Computed properties of TiIr2 (Cmcm)

This crystal was built from CrIr2 (Cmcm) by replacing Cr by Ti.

Structure relaxed by r2SCAN in our DFT code. Also run on that structure: the hybrid HSE06 (our DFT code). Relaxed separately: PBEsol (our DFT code) and the machine-learned potential SevenNet-0.

Computing times, on virtual CPUs of a shared Intel Xeon server
Method | k-points | One run
r2SCAN (our DFT code) | 15×10×15 | 2.7 min on 2 CPUs
r2SCAN (VASP) | 15×10×15 | not given
PBEsol (our DFT code) | 15×10×15 | 3.5 min on 1 CPU
MS1 (VASP) | 15×10×15 | not given
r2SCAN (our DFT code, second run) | 15×10×15 | 2.4 min on 1 CPU
HSE06 (our DFT code) | 12×8×12 | 85 s on 12 CPUs
SevenNet-0 | n/a | under 1 s on 1 CPU
PBEsol+DMFT (w2dynamics) | 12×8×12 | not given
One run is the wall time to compute the 6-atom cell from scratch, at fixed geometry with those k-points, plus any analysis of its bands, orbitals and charges, which differs between methods. DMFT's k-points and times are for primitive cells, which can have fewer atoms, and one run covers its bands and all the iterations of its loop.

HSE06 tends to make a metal's bands too wide and its moments too large, so a GGA is often nearer to measurement. The density of states is a broadened average over interpolated bands, and can be 20% or more from the value at the Fermi level itself.

The crystal is orthorhombic (Cmcm). Its primitive cell in POSCAR format:
TiIr2
1.0
2.8215 0 0
0 0 4.3977
1.4108 -7.0583 0
Ti Ir
2 4
Direct
0.1028 0.75 0.7943
0.8972 0.25 0.2057
0.4385 0.75 0.1229
0.5615 0.25 0.8771
0.7694 0.75 0.4613
0.2306 0.25 0.5387

Method | Formation energy (eV/atom) | Volume per atom (Å³) | Bulk modulus (GPa) | Density of states at E_F (states/eV per atom)
r2SCAN | −0.628 | 14.60 | n/a | 0.93
HSE06 | n/a | n/a | n/a | 0.72
PBEsol | −0.576 | 14.37 | n/a | 1.02
SevenNet-0 | −0.741 | 14.68 | 283 | n/a

It has no band gap in r2SCAN, and the states at the Fermi level are mainly Ir d and Ti d. It has none in HSE06 either. Dynamical mean-field theory (PBEsol+DMFT in w2dynamics; U = 3.7 eV and J = 0.57 eV on Ti d) describes the paramagnet at 600 K. Such results depend on U and J. The paramagnet is a Fermi liquid. It has a mass enhancement of 1.0 and no large unscreened d moment.

At 0 K, SevenNet-0 finds no imaginary vibration in a supercell of 24 atoms.